Orthorhombic Ga5N3PAs from first principles

This crystal was built from B5N3PAs (Imm2; itself made from BN by substitution) by replacing B by Ga.

The geometry is from r2SCAN (VASP, 520 eV cutoff) under symmetry constraints. Single-point runs followed with MVS (VASP). Values from PBEsol (Quantum ESPRESSO) and the machine-learned potential PET-MAD-S 1.6 follow a separate relaxation.

Computing times, on virtual CPUs of a shared Intel Xeon server
Method | k-points | One run
r2SCAN (VASP) | 9×9×9 | not given
PBEsol (Quantum ESPRESSO) | 9×9×9 | 3.4 min on 16 CPUs
MVS (VASP) | 9×9×9 | not given
PET-MAD-S 1.6 | n/a | under 1 s on 1 CPU
One run is the wall time to compute the 10-atom cell from scratch, at fixed geometry with those k-points, plus any analysis of its bands, orbitals and charges, which differs between methods.

The formation energy's elemental references include orthorhombic P. MVS is the meta-GGA “made very simple”, a forerunner of SCAN. The density of states is a broadened average over interpolated bands, and can be 20% or more from the value at the Fermi level itself.

{"space_group": "Imm2 (No. 44)", "abc_angstrom": [3.517, 3.518, 24.058], "angles": [90, 90, 90], "sites": [["Ga", "2a", 0, 0, 0.9739], ["Ga", "2a", 0, 0, 0.3899], ["Ga", "2a", 0, 0, 0.8084], ["Ga", "2a", 0, 0, 0.2245], ["Ga", "2a", 0, 0, 0.6034], ["N", "2b", 0, 0.5, 0.4308], ["N", "2b", 0.5, 0, 0.3492], ["N", "2b", 0, 0.5, 0.2675], ["P", "2b", 0.5, 0, 0.1636], ["As", "2b", 0, 0.5, 0.0389]]}

At 0 K, PET-MAD-S 1.6 finds no imaginary vibration in a supercell of 40 atoms.

Property | r2SCAN | PBEsol | PET-MAD-S 1.6 | MVS
Band gap (eV) | 0.00 | 0.00 | n/a | 0.26
Formation energy (eV/atom) | −0.361 | −0.286 | −0.365 | n/a
Volume per atom (Å³) | 14.88 | 14.81 | 14.84 | n/a
Bulk modulus (GPa) | n/a | n/a | 128 | n/a
Density of states at E_F (states/eV per atom) | 0.06 | 0.08 | n/a | n/a

It has no band gap in r2SCAN, and the states at the Fermi level are mainly As p and Ga p.